Crystal record: AlInGa4SeS5 (Cm)

This crystal was modelled from In2Ga4SeS5 (Cm; itself made from GaS by substitution) by replacing 50% of the In by Al in an ordered pattern.

Method
We optimised the atoms and lattice with plane-wave HSE06+D3 in VASP, keeping the symmetry. For comparison we relaxed it with r2SCAN+D3(BJ) (VASP).

Computing times, on virtual CPUs of a shared Intel Xeon server
Method | k-points | One run
HSE06+D3 (VASP) | 4×2×4 | 15 min on 16 CPUs
r2SCAN+D3(BJ) (VASP) | 7×3×7 | 3 min on 6 CPUs
rMS-RPBEl (VASP) | 7×3×7 | 7.8 min on 4 CPUs
r2SCAN+rVV10 (VASP) | 7×3×7 | 7.7 min on 6 CPUs
PBE0-1/3 (VASP) | 4×2×4 | 12 min on 16 CPUs
One run is the wall time to compute the 12-atom cell from scratch, at fixed geometry with those k-points, plus any analysis of its bands, orbitals and charges, which differs between methods. Semilocal runs correct the energies, forces and stresses of HSE06+D3 (VASP) for a coarse k-mesh, and a single run's time leaves them out.

The formation energy's elemental references include the S8 molecule. HSE06+D3 (VASP): In tests on layered crystals, this functional mostly had a layer's own lattice within 1%, but put the layers 2 to 3% too far apart. The HSE06+D3 k-mesh is coarse, which can put its gap about 0.1 eV off.

Structure
data_AlInGa4SeS5
_symmetry_space_group_name_H-M 'Cm'
_symmetry_Int_Tables_number 8
_cell_length_a 19.011
_cell_length_b 3.662
_cell_length_c 9.128
_cell_angle_alpha 90
_cell_angle_beta 117.58
_cell_angle_gamma 90
loop_
_atom_site_label
_atom_site_fract_x
_atom_site_fract_y
_atom_site_fract_z
S1 0.5102 0 0.2893
S2 0.4935 0 0.7271
S3 0.8415 0 0.2946
S4 0.8303 0 0.7009
S5 0.1734 0 0.2783
Ga1 0.0348 0 0.157
Ga2 0.9664 0 0.853
Ga3 0.3717 0 0.1745
Ga4 0.7001 0 0.147
Se1 0.1475 0 0.6889
Al1 0.6276 0 0.8365
In1 0.303 0 0.8529

Properties
Property | Method and value
Band gap (eV) | HSE06+D3 gives 2.42, r2SCAN+D3(BJ) gives 1.86
Formation energy (eV/atom) | r2SCAN+D3(BJ) gives −0.803
Volume per atom (Å³) | HSE06+D3 gives 23.47, r2SCAN+D3(BJ) gives 22.94

In HSE06+D3 the gap is direct. PBE0-1/3 typically makes a semiconductor's gap 1.1 eV too wide. The hybrid PBE0-1/3 in the program VASP disagrees on the band gap, giving 3.56 eV. Rev-vdW-DF2 in the program VASP disagrees on the band gap, giving 1.17 eV.

Stability
At 0 K, the machine-learned potential PET-MAD-S 1.6+D3(BJ) finds no imaginary vibration in a supercell of 24 atoms.